Relaxed structures: C4H10N2O4

Biaxial strain was applied to C4H10N2O4 in the (001) plane. Positive strain is tensile. The atoms and the rest of the lattice relaxed, so that the only stress is the imposed one.

C4H10N2O4 (P212121), relaxed in HSE06+D3 (VASP):
{"group": "P2_12_12_1", "cell": {"a": 5.6, "b": 9.542, "c": 11.647}, "sites": [["C", "4a", 0.0222, 0.9978, 0.2822], ["C", "4a", 0.1261, 0.4451, 0.4624], ["C", "4a", 0.1954, 0.5245, 0.8666], ["C", "4a", 0.2025, 0.5596, 0.2679], ["H", "4a", 0.0435, 0.1512, 0.4047], ["H", "4a", 0.0522, 0.7242, 0.893], ["H", "4a", 0.0552, 0.4603, 0.9053], ["H", "4a", 0.0892, 0.1326, 0.7072], ["H", "4a", 0.1488, 0.6987, 0.5637], ["H", "4a", 0.1628, 0.6659, 0.2968], ["H", "4a", 0.1647, 0.429, 0.6999], ["H", "4a", 0.1738, 0.7044, 0.7613], ["H", "4a", 0.1788, 0.1713, 0.0753], ["H", "4a", 0.239, 0.9791, 0.913], ["N", "4a", 0.0795, 0.6546, 0.8259], ["N", "4a", 0.1117, 0.0604, 0.3741], ["O", "4a", 0.0101, 0.5496, 0.4999], ["O", "4a", 0.1164, 0.8932, 0.2372], ["O", "4a", 0.1169, 0.3244, 0.5027], ["O", "4a", 0.2001, 0.7737, 0.6152]]}

C4H10N2O4 (P212121), relaxed in r2SCAN+D3(BJ)-ATM (our DFT code):
{"group": "P2_12_12_1", "cell": {"a": 5.573, "b": 9.631, "c": 11.594}, "sites": [["C", "4a", 0.0184, 0.0008, 0.279], ["C", "4a", 0.1317, 0.4438, 0.4661], ["C", "4a", 0.1898, 0.525, 0.8692], ["C", "4a", 0.2081, 0.5619, 0.2719], ["H", "4a", 0.0379, 0.1542, 0.4015], ["H", "4a", 0.0442, 0.4651, 0.9081], ["H", "4a", 0.0515, 0.7253, 0.891], ["H", "4a", 0.0862, 0.1346, 0.7114], ["H", "4a", 0.1589, 0.4247, 0.7035], ["H", "4a", 0.1595, 0.6998, 0.5625], ["H", "4a", 0.1675, 0.6661, 0.3033], ["H", "4a", 0.1723, 0.1699, 0.0717], ["H", "4a", 0.1845, 0.7024, 0.7616], ["H", "4a", 0.2396, 0.9736, 0.9097], ["N", "4a", 0.0813, 0.6553, 0.8245], ["N", "4a", 0.1095, 0.0649, 0.3706], ["O", "4a", 0.0155, 0.547, 0.5046], ["O", "4a", 0.1115, 0.8959, 0.2353], ["O", "4a", 0.1239, 0.3237, 0.5057], ["O", "4a", 0.2079, 0.7757, 0.6131]]}

C4H10N2O4 (P212121), -0.5% biaxial strain in the (001) plane, relaxed in HSE06+D3 (VASP):
{"group": "P2_12_12_1", "cell": {"a": 5.571, "b": 9.479, "c": 11.737}, "sites": [["C", "4a", 0.0215, 0.9976, 0.2818], ["C", "4a", 0.1244, 0.446, 0.462], ["C", "4a", 0.1958, 0.5239, 0.867], ["C", "4a", 0.2033, 0.5604, 0.2685], ["H", "4a", 0.0399, 0.1499, 0.405], ["H", "4a", 0.053, 0.725, 0.8938], ["H", "4a", 0.0548, 0.4592, 0.9054], ["H", "4a", 0.0898, 0.1332, 0.7058], ["H", "4a", 0.1463, 0.6977, 0.5659], ["H", "4a", 0.162, 0.4285, 0.7015], ["H", "4a", 0.1628, 0.6675, 0.2966], ["H", "4a", 0.1748, 0.7049, 0.7629], ["H", "4a", 0.1789, 0.1723, 0.0774], ["H", "4a", 0.2413, 0.9811, 0.9132], ["N", "4a", 0.0799, 0.6551, 0.8271], ["N", "4a", 0.1094, 0.0591, 0.374], ["O", "4a", 0.0069, 0.5512, 0.4986], ["O", "4a", 0.116, 0.3248, 0.5026], ["O", "4a", 0.1171, 0.893, 0.2364], ["O", "4a", 0.2003, 0.7721, 0.6175]]}

C4H10N2O4 (P212121), -0.5% biaxial strain in the (001) plane, relaxed in rVV10 (our DFT code):
{"group": "P2_12_12_1", "cell": {"a": 5.637, "b": 9.54, "c": 11.699}, "sites": [["C", "4a", 0.0195, 0.9981, 0.2818], ["C", "4a", 0.1328, 0.4444, 0.4639], ["C", "4a", 0.1912, 0.5239, 0.8666], ["C", "4a", 0.2051, 0.5616, 0.2684], ["H", "4a", 0.0444, 0.1527, 0.4055], ["H", "4a", 0.048, 0.4605, 0.9044], ["H", "4a", 0.0488, 0.7269, 0.8906], ["H", "4a", 0.0897, 0.1343, 0.7112], ["H", "4a", 0.1549, 0.7012, 0.5627], ["H", "4a", 0.1625, 0.4258, 0.7], ["H", "4a", 0.1641, 0.6682, 0.2981], ["H", "4a", 0.1716, 0.1681, 0.0739], ["H", "4a", 0.1776, 0.7055, 0.7597], ["H", "4a", 0.2375, 0.9794, 0.9122], ["N", "4a", 0.0784, 0.6563, 0.8236], ["N", "4a", 0.1111, 0.0607, 0.3742], ["O", "4a", 0.0159, 0.5495, 0.5029], ["O", "4a", 0.112, 0.8917, 0.2364], ["O", "4a", 0.126, 0.3223, 0.5045], ["O", "4a", 0.2034, 0.7784, 0.6141]]}

C4H10N2O4 (P212121), -0.5% biaxial strain in the (001) plane, relaxed in r2SCAN+D3(BJ) (our DFT code):
{"group": "P2_12_12_1", "cell": {"a": 5.535, "b": 9.573, "c": 11.623}, "sites": [["C", "4a", 0.0172, 0.0003, 0.2792], ["C", "4a", 0.1332, 0.4438, 0.4658], ["C", "4a", 0.1876, 0.5254, 0.8688], ["C", "4a", 0.2102, 0.5621, 0.2718], ["H", "4a", 0.0372, 0.1538, 0.4019], ["H", "4a", 0.0404, 0.4655, 0.9075], ["H", "4a", 0.0501, 0.727, 0.8908], ["H", "4a", 0.0883, 0.1364, 0.7118], ["H", "4a", 0.1556, 0.4245, 0.7037], ["H", "4a", 0.1599, 0.6996, 0.563], ["H", "4a", 0.1689, 0.667, 0.303], ["H", "4a", 0.1702, 0.1696, 0.0723], ["H", "4a", 0.1851, 0.7038, 0.7618], ["H", "4a", 0.2395, 0.9751, 0.9099], ["N", "4a", 0.0802, 0.6568, 0.8243], ["N", "4a", 0.109, 0.0641, 0.3707], ["O", "4a", 0.016, 0.5476, 0.5041], ["O", "4a", 0.1102, 0.8946, 0.2353], ["O", "4a", 0.1259, 0.3232, 0.5057], ["O", "4a", 0.2089, 0.7758, 0.6136]]}

C4H10N2O4 (P212121), -0.5% biaxial strain in the (001) plane, relaxed in r2SCAN+D3(BJ)-ATM (our DFT code):
{"group": "P2_12_12_1", "cell": {"a": 5.547, "b": 9.58, "c": 11.663}, "sites": [["C", "4a", 0.0177, 0.001, 0.2784], ["C", "4a", 0.1309, 0.4443, 0.466], ["C", "4a", 0.1896, 0.5245, 0.8696], ["C", "4a", 0.2089, 0.5627, 0.2727], ["H", "4a", 0.035, 0.1537, 0.4014], ["H", "4a", 0.0432, 0.4646, 0.9085], ["H", "4a", 0.0516, 0.726, 0.8916], ["H", "4a", 0.0868, 0.1351, 0.7104], ["H", "4a", 0.1565, 0.4239, 0.705], ["H", "4a", 0.1577, 0.699, 0.5641], ["H", "4a", 0.1677, 0.6676, 0.3036], ["H", "4a", 0.1721, 0.1705, 0.0731], ["H", "4a", 0.1853, 0.7028, 0.7629], ["H", "4a", 0.2413, 0.9746, 0.9095], ["N", "4a", 0.0813, 0.6558, 0.8254], ["N", "4a", 0.1078, 0.0644, 0.3702], ["O", "4a", 0.013, 0.5479, 0.5039], ["O", "4a", 0.1117, 0.8959, 0.2346], ["O", "4a", 0.124, 0.3237, 0.5058], ["O", "4a", 0.2086, 0.7745, 0.6147]]}

C4H10N2O4 (P212121), -1% biaxial strain in the (001) plane, relaxed in HSE06+D3 (VASP):
{"group": "P2_12_12_1", "cell": {"a": 5.543, "b": 9.431, "c": 11.812}, "sites": [["C", "4a", 0.0204, 0.9977, 0.2812], ["C", "4a", 0.123, 0.4465, 0.4619], ["C", "4a", 0.1957, 0.5235, 0.8676], ["C", "4a", 0.2044, 0.5611, 0.2694], ["H", "4a", 0.0361, 0.1492, 0.4047], ["H", "4a", 0.0533, 0.7258, 0.8945], ["H", "4a", 0.054, 0.4587, 0.906], ["H", "4a", 0.0905, 0.1337, 0.7046], ["H", "4a", 0.144, 0.6965, 0.5673], ["H", "4a", 0.1591, 0.4279, 0.7033], ["H", "4a", 0.1631, 0.6689, 0.297], ["H", "4a", 0.1756, 0.7052, 0.7643], ["H", "4a", 0.1791, 0.1736, 0.0786], ["H", "4a", 0.2437, 0.9823, 0.913], ["N", "4a", 0.08, 0.6556, 0.8282], ["N", "4a", 0.1071, 0.0584, 0.3736], ["O", "4a", 0.0038, 0.5521, 0.4978], ["O", "4a", 0.1155, 0.3249, 0.5026], ["O", "4a", 0.1172, 0.8931, 0.2357], ["O", "4a", 0.2005, 0.7703, 0.6189]]}

C4H10N2O4 (P212121), -1% biaxial strain in the (001) plane, relaxed in rVV10 (our DFT code):
{"group": "P2_12_12_1", "cell": {"a": 5.609, "b": 9.492, "c": 11.772}, "sites": [["C", "4a", 0.0187, 0.9984, 0.2811], ["C", "4a", 0.1318, 0.4449, 0.4639], ["C", "4a", 0.1911, 0.5234, 0.8673], ["C", "4a", 0.206, 0.5626, 0.2694], ["H", "4a", 0.0409, 0.1523, 0.4053], ["H", "4a", 0.0469, 0.4601, 0.905], ["H", "4a", 0.049, 0.7276, 0.8912], ["H", "4a", 0.0901, 0.1347, 0.7103], ["H", "4a", 0.1532, 0.7002, 0.5644], ["H", "4a", 0.1599, 0.4247, 0.7019], ["H", "4a", 0.1642, 0.6697, 0.2988], ["H", "4a", 0.1713, 0.1689, 0.0751], ["H", "4a", 0.1789, 0.7058, 0.761], ["H", "4a", 0.2395, 0.9802, 0.9119], ["N", "4a", 0.0787, 0.6566, 0.8245], ["N", "4a", 0.1092, 0.0603, 0.3737], ["O", "4a", 0.0134, 0.5503, 0.5023], ["O", "4a", 0.1123, 0.892, 0.2356], ["O", "4a", 0.126, 0.3223, 0.5047], ["O", "4a", 0.2042, 0.7771, 0.6157]]}

C4H10N2O4 (P212121), -1% biaxial strain in the (001) plane, relaxed in r2SCAN+D3(BJ) (our DFT code):
{"group": "P2_12_12_1", "cell": {"a": 5.507, "b": 9.525, "c": 11.696}, "sites": [["C", "4a", 0.0164, 0.0005, 0.2786], ["C", "4a", 0.132, 0.4444, 0.4656], ["C", "4a", 0.1876, 0.5249, 0.8694], ["C", "4a", 0.211, 0.563, 0.2726], ["H", "4a", 0.0339, 0.1532, 0.4018], ["H", "4a", 0.0394, 0.465, 0.9079], ["H", "4a", 0.0505, 0.7277, 0.8914], ["H", "4a", 0.0887, 0.1368, 0.7108], ["H", "4a", 0.153, 0.4237, 0.7054], ["H", "4a", 0.158, 0.6988, 0.5648], ["H", "4a", 0.169, 0.6685, 0.3033], ["H", "4a", 0.1699, 0.1704, 0.0737], ["H", "4a", 0.1863, 0.7041, 0.7631], ["H", "4a", 0.2414, 0.9761, 0.9097], ["N", "4a", 0.0806, 0.6572, 0.8252], ["N", "4a", 0.1071, 0.0636, 0.3704], ["O", "4a", 0.0134, 0.5486, 0.5034], ["O", "4a", 0.1106, 0.8948, 0.2346], ["O", "4a", 0.1254, 0.3234, 0.5058], ["O", "4a", 0.2099, 0.7745, 0.6154]]}

C4H10N2O4 (P212121), -1% biaxial strain in the (001) plane, relaxed in r2SCAN+D3(BJ)-ATM (our DFT code):
{"group": "P2_12_12_1", "cell": {"a": 5.519, "b": 9.531, "c": 11.739}, "sites": [["C", "4a", 0.0169, 0.0013, 0.2778], ["C", "4a", 0.1294, 0.445, 0.4658], ["C", "4a", 0.1897, 0.524, 0.8703], ["C", "4a", 0.2098, 0.5637, 0.2736], ["H", "4a", 0.0314, 0.1532, 0.4012], ["H", "4a", 0.0424, 0.464, 0.909], ["H", "4a", 0.0521, 0.7266, 0.8923], ["H", "4a", 0.0873, 0.1354, 0.7092], ["H", "4a", 0.1539, 0.423, 0.7068], ["H", "4a", 0.1554, 0.6981, 0.5659], ["H", "4a", 0.1678, 0.6691, 0.304], ["H", "4a", 0.1723, 0.1715, 0.0745], ["H", "4a", 0.1865, 0.703, 0.7643], ["H", "4a", 0.2435, 0.9755, 0.9093], ["N", "4a", 0.0817, 0.656, 0.8264], ["N", "4a", 0.1057, 0.064, 0.3698], ["O", "4a", 0.0099, 0.5489, 0.503], ["O", "4a", 0.1122, 0.8962, 0.2338], ["O", "4a", 0.1233, 0.324, 0.5058], ["O", "4a", 0.2091, 0.773, 0.6166]]}

C4H10N2O4 (P212121), -1.5% biaxial strain in the (001) plane, relaxed in HSE06+D3 (VASP):
{"group": "P2_12_12_1", "cell": {"a": 5.515, "b": 9.383, "c": 11.883}, "sites": [["C", "4a", 0.0196, 0.9983, 0.2804], ["C", "4a", 0.1216, 0.4472, 0.462], ["C", "4a", 0.1959, 0.5228, 0.8684], ["C", "4a", 0.2053, 0.5624, 0.2706], ["H", "4a", 0.0324, 0.149, 0.4044], ["H", "4a", 0.0531, 0.4581, 0.9067], ["H", "4a", 0.0536, 0.7263, 0.8951], ["H", "4a", 0.0908, 0.1338, 0.7036], ["H", "4a", 0.1417, 0.6956, 0.5691], ["H", "4a", 0.1564, 0.4266, 0.7054], ["H", "4a", 0.1631, 0.6706, 0.2978], ["H", "4a", 0.1768, 0.7053, 0.7657], ["H", "4a", 0.1794, 0.1743, 0.0798], ["H", "4a", 0.2461, 0.983, 0.9127], ["N", "4a", 0.0804, 0.6557, 0.8292], ["N", "4a", 0.1048, 0.0582, 0.3731], ["O", "4a", 0.0009, 0.5531, 0.4974], ["O", "4a", 0.1148, 0.3251, 0.5028], ["O", "4a", 0.1175, 0.8936, 0.2349], ["O", "4a", 0.2008, 0.769, 0.6205]]}

C4H10N2O4 (P212121), -1.5% biaxial strain in the (001) plane, relaxed in rVV10 (our DFT code):
{"group": "P2_12_12_1", "cell": {"a": 5.581, "b": 9.444, "c": 11.851}, "sites": [["C", "4a", 0.0178, 0.9987, 0.2805], ["C", "4a", 0.1307, 0.4454, 0.4638], ["C", "4a", 0.1912, 0.523, 0.8679], ["C", "4a", 0.207, 0.5635, 0.2704], ["H", "4a", 0.0369, 0.1516, 0.4052], ["H", "4a", 0.0459, 0.4596, 0.9054], ["H", "4a", 0.0493, 0.7283, 0.8918], ["H", "4a", 0.0904, 0.1352, 0.7092], ["H", "4a", 0.1512, 0.6992, 0.5662], ["H", "4a", 0.1573, 0.4238, 0.7037], ["H", "4a", 0.1642, 0.6712, 0.2993], ["H", "4a", 0.1713, 0.1699, 0.0764], ["H", "4a", 0.1801, 0.7061, 0.7625], ["H", "4a", 0.2418, 0.9812, 0.9118], ["N", "4a", 0.0791, 0.6571, 0.8255], ["N", "4a", 0.1068, 0.0598, 0.3733], ["O", "4a", 0.0105, 0.5512, 0.5015], ["O", "4a", 0.1127, 0.8922, 0.2349], ["O", "4a", 0.126, 0.3226, 0.5049], ["O", "4a", 0.2049, 0.7756, 0.6174]]}

C4H10N2O4 (P212121), -1.5% biaxial strain in the (001) plane, relaxed in r2SCAN+D3(BJ) (our DFT code):
{"group": "P2_12_12_1", "cell": {"a": 5.479, "b": 9.477, "c": 11.773}, "sites": [["C", "4a", 0.0157, 0.0008, 0.278], ["C", "4a", 0.1306, 0.4451, 0.4655], ["C", "4a", 0.1877, 0.5243, 0.87], ["C", "4a", 0.2119, 0.564, 0.2736], ["H", "4a", 0.0301, 0.1526, 0.4016], ["H", "4a", 0.0385, 0.4644, 0.9084], ["H", "4a", 0.0509, 0.7283, 0.8921], ["H", "4a", 0.089, 0.1372, 0.7096], ["H", "4a", 0.1504, 0.4228, 0.7072], ["H", "4a", 0.1558, 0.6978, 0.5665], ["H", "4a", 0.1692, 0.67, 0.3038], ["H", "4a", 0.17, 0.1713, 0.075], ["H", "4a", 0.1876, 0.7044, 0.7646], ["H", "4a", 0.2437, 0.9771, 0.9096], ["N", "4a", 0.081, 0.6575, 0.8263], ["N", "4a", 0.1049, 0.0631, 0.37], ["O", "4a", 0.0102, 0.5496, 0.5026], ["O", "4a", 0.1111, 0.8951, 0.2338], ["O", "4a", 0.125, 0.3236, 0.5059], ["O", "4a", 0.2106, 0.7729, 0.6171]]}

C4H10N2O4 (P212121), -1.5% biaxial strain in the (001) plane, relaxed in r2SCAN+D3(BJ)-ATM (our DFT code):
{"group": "P2_12_12_1", "cell": {"a": 5.491, "b": 9.483, "c": 11.821}, "sites": [["C", "4a", 0.0161, 0.0017, 0.2772], ["C", "4a", 0.1276, 0.4458, 0.4657], ["C", "4a", 0.19, 0.5233, 0.871], ["C", "4a", 0.2106, 0.5648, 0.2746], ["H", "4a", 0.0273, 0.1526, 0.401], ["H", "4a", 0.0418, 0.4633, 0.9096], ["H", "4a", 0.0527, 0.7271, 0.893], ["H", "4a", 0.0876, 0.1356, 0.7079], ["H", "4a", 0.1512, 0.4219, 0.7089], ["H", "4a", 0.1526, 0.697, 0.5678], ["H", "4a", 0.1676, 0.6708, 0.3046], ["H", "4a", 0.1727, 0.1726, 0.0761], ["H", "4a", 0.1877, 0.7031, 0.7659], ["H", "4a", 0.2461, 0.9765, 0.9092], ["N", "4a", 0.0822, 0.6562, 0.8276], ["N", "4a", 0.1033, 0.0637, 0.3694], ["O", "4a", 0.0062, 0.55, 0.5021], ["O", "4a", 0.1127, 0.8966, 0.2331], ["O", "4a", 0.1226, 0.3244, 0.5059], ["O", "4a", 0.2096, 0.7712, 0.6185]]}

C4H10N2O4 (P212121), -1.5% biaxial strain in the (001) plane, other dimensions held, relaxed in HSE06+D3 (VASP):
{"group": "P2_12_12_1", "cell": {"a": 5.515, "b": 9.383, "c": 11.672}, "sites": [["C", "4a", 0.0187, 0.9989, 0.281], ["C", "4a", 0.1276, 0.4458, 0.463], ["C", "4a", 0.1912, 0.5234, 0.8678], ["C", "4a", 0.2072, 0.563, 0.2697], ["H", "4a", 0.0404, 0.1523, 0.405], ["H", "4a", 0.0478, 0.4592, 0.9067], ["H", "4a", 0.0483, 0.7268, 0.8933], ["H", "4a", 0.0937, 0.1339, 0.7072], ["H", "4a", 0.1485, 0.6977, 0.566], ["H", "4a", 0.1568, 0.4251, 0.7025], ["H", "4a", 0.1651, 0.6707, 0.2986], ["H", "4a", 0.1742, 0.171, 0.0762], ["H", "4a", 0.1754, 0.7056, 0.7624], ["H", "4a", 0.2407, 0.9814, 0.9125], ["N", "4a", 0.0773, 0.6559, 0.8265], ["N", "4a", 0.1087, 0.06, 0.3737], ["O", "4a", 0.0092, 0.5518, 0.5007], ["O", "4a", 0.1133, 0.8927, 0.2351], ["O", "4a", 0.1186, 0.3231, 0.5033], ["O", "4a", 0.2035, 0.7735, 0.6172]]}

C4H10N2O4 (P212121), -1.5% biaxial strain in the (001) plane, other dimensions held, relaxed in rVV10 (our DFT code):
{"group": "P2_12_12_1", "cell": {"a": 5.581, "b": 9.444, "c": 11.633}, "sites": [["C", "4a", 0.017, 0.9993, 0.2811], ["C", "4a", 0.1371, 0.4443, 0.4652], ["C", "4a", 0.1864, 0.5234, 0.8673], ["C", "4a", 0.2088, 0.5642, 0.2695], ["H", "4a", 0.0403, 0.4606, 0.9052], ["H", "4a", 0.0443, 0.7287, 0.8897], ["H", "4a", 0.0448, 0.1548, 0.4058], ["H", "4a", 0.0929, 0.1352, 0.7133], ["H", "4a", 0.1577, 0.4223, 0.7008], ["H", "4a", 0.1585, 0.7014, 0.563], ["H", "4a", 0.1656, 0.1667, 0.0729], ["H", "4a", 0.1662, 0.6713, 0.3], ["H", "4a", 0.1793, 0.7062, 0.7591], ["H", "4a", 0.2365, 0.9796, 0.9116], ["N", "4a", 0.0762, 0.6571, 0.8226], ["N", "4a", 0.1107, 0.0615, 0.3739], ["O", "4a", 0.0191, 0.55, 0.5052], ["O", "4a", 0.1085, 0.8914, 0.2351], ["O", "4a", 0.1306, 0.3209, 0.5057], ["O", "4a", 0.2083, 0.7799, 0.614]]}

C4H10N2O4 (P212121), -1.5% biaxial strain in the (001) plane, other dimensions held, relaxed in r2SCAN+D3(BJ) (our DFT code):
{"group": "P2_12_12_1", "cell": {"a": 5.479, "b": 9.477, "c": 11.555}, "sites": [["C", "4a", 0.0146, 0.0016, 0.2786], ["C", "4a", 0.1373, 0.4437, 0.4668], ["C", "4a", 0.1828, 0.5248, 0.8694], ["C", "4a", 0.214, 0.5647, 0.2727], ["H", "4a", 0.0328, 0.4654, 0.9083], ["H", "4a", 0.0373, 0.1559, 0.4023], ["H", "4a", 0.0455, 0.7286, 0.8899], ["H", "4a", 0.0919, 0.137, 0.7137], ["H", "4a", 0.1505, 0.4211, 0.7043], ["H", "4a", 0.1629, 0.6995, 0.5632], ["H", "4a", 0.1649, 0.1684, 0.0714], ["H", "4a", 0.1715, 0.6702, 0.3046], ["H", "4a", 0.1862, 0.7043, 0.7611], ["H", "4a", 0.2386, 0.9752, 0.9096], ["N", "4a", 0.0777, 0.6574, 0.8233], ["N", "4a", 0.1085, 0.0651, 0.3706], ["O", "4a", 0.0185, 0.5481, 0.5061], ["O", "4a", 0.1068, 0.8945, 0.2342], ["O", "4a", 0.1305, 0.3219, 0.5069], ["O", "4a", 0.2132, 0.777, 0.6136]]}

C4H10N2O4 (P212121), -1.5% biaxial strain in the (001) plane, other dimensions held, relaxed in r2SCAN+D3(BJ)-ATM (our DFT code):
{"group": "P2_12_12_1", "cell": {"a": 5.491, "b": 9.483, "c": 11.594}, "sites": [["C", "4a", 0.015, 0.0023, 0.2781], ["C", "4a", 0.1348, 0.4444, 0.4669], ["C", "4a", 0.1847, 0.5238, 0.8701], ["C", "4a", 0.2129, 0.5653, 0.2733], ["H", "4a", 0.0354, 0.156, 0.4019], ["H", "4a", 0.0357, 0.4642, 0.9091], ["H", "4a", 0.0469, 0.7274, 0.8907], ["H", "4a", 0.0909, 0.1356, 0.7123], ["H", "4a", 0.1514, 0.4207, 0.7054], ["H", "4a", 0.1602, 0.699, 0.5643], ["H", "4a", 0.1671, 0.1694, 0.0723], ["H", "4a", 0.1704, 0.6709, 0.3049], ["H", "4a", 0.186, 0.7032, 0.7621], ["H", "4a", 0.2404, 0.9746, 0.9094], ["N", "4a", 0.0786, 0.6563, 0.8244], ["N", "4a", 0.1073, 0.0656, 0.3703], ["O", "4a", 0.0153, 0.5485, 0.5056], ["O", "4a", 0.1081, 0.8957, 0.2337], ["O", "4a", 0.1285, 0.3226, 0.5068], ["O", "4a", 0.2124, 0.7756, 0.6148]]}
